Relaxed structures: Sc3GaO

The crystal structure of Sc3GaO was changed from Pm-3m to P63/mmc or Pmmm. The composition was held, and the atoms and the lattice relaxed within each structure's symmetry.

Sc3GaO (Pm-3m), relaxed in vdW-DF3-opt2 (Quantum ESPRESSO):
{"group": "Pm-3m", "cell": {"a": 4.318}, "sites": [["Ga", "1a", 0, 0, 0], ["O", "1b", 0.5, 0.5, 0.5], ["Sc", "3c", 0, 0.5, 0.5]]}

Sc3GaO (Pm-3m), relaxed in AM05 (VASP):
{"group": "Pm-3m", "cell": {"a": 4.31}, "sites": [["Ga", "1a", 0, 0, 0], ["O", "1b", 0.5, 0.5, 0.5], ["Sc", "3c", 0, 0.5, 0.5]]}

Sc3GaO (Pm-3m), relaxed in r2SCAN+D3(BJ)-ATM (our DFT code):
{"group": "Pm-3m", "cell": {"a": 4.321}, "sites": [["Ga", "1a", 0, 0, 0], ["O", "1b", 0.5, 0.5, 0.5], ["Sc", "3c", 0, 0.5, 0.5]]}

Sc3GaO (P63/mmc), relaxed in AM05 (VASP):
{"group": "P6_3/mmc", "cell": {"a": 6.089, "c": 5.057}, "sites": [["Ga", "2c", "1/3", "2/3", 0.25], ["O", "2a", 0, 0, 0], ["Sc", "6h", 0.1685, 0.337, 0.75]]}

Sc3GaO (P63/mmc), relaxed in r2SCAN+D3(BJ)-ATM (our DFT code):
{"group": "P6_3/mmc", "cell": {"a": 6.101, "c": 5.078}, "sites": [["Ga", "2c", "1/3", "2/3", 0.25], ["O", "2a", 0, 0, 0], ["Sc", "6h", 0.1691, 0.3382, 0.75]]}

Sc3GaO (Pmmm), relaxed in vdW-DF3-opt2 (Quantum ESPRESSO):
{"group": "Pmmm", "cell": {"a": 3.268, "b": 4.21, "c": 6.013}, "sites": [["Ga", "1c", 0, 0, 0.5], ["O", "1e", 0, 0.5, 0], ["Sc", "1a", 0, 0, 0], ["Sc", "2t", 0.5, 0.5, 0.2524]]}

Sc3GaO (Pmmm), relaxed in AM05 (VASP):
{"group": "Pmmm", "cell": {"a": 3.249, "b": 4.207, "c": 6.013}, "sites": [["Ga", "1c", 0, 0, 0.5], ["O", "1e", 0, 0.5, 0], ["Sc", "1a", 0, 0, 0], ["Sc", "2t", 0.5, 0.5, 0.2522]]}

Sc3GaO (Pmmm), relaxed in r2SCAN+D3(BJ)-ATM (our DFT code):
{"group": "Pmmm", "cell": {"a": 3.277, "b": 4.202, "c": 6.024}, "sites": [["Ga", "1c", 0, 0, 0.5], ["O", "1e", 0, 0.5, 0], ["Sc", "1a", 0, 0, 0], ["Sc", "2t", 0.5, 0.5, 0.2528]]}
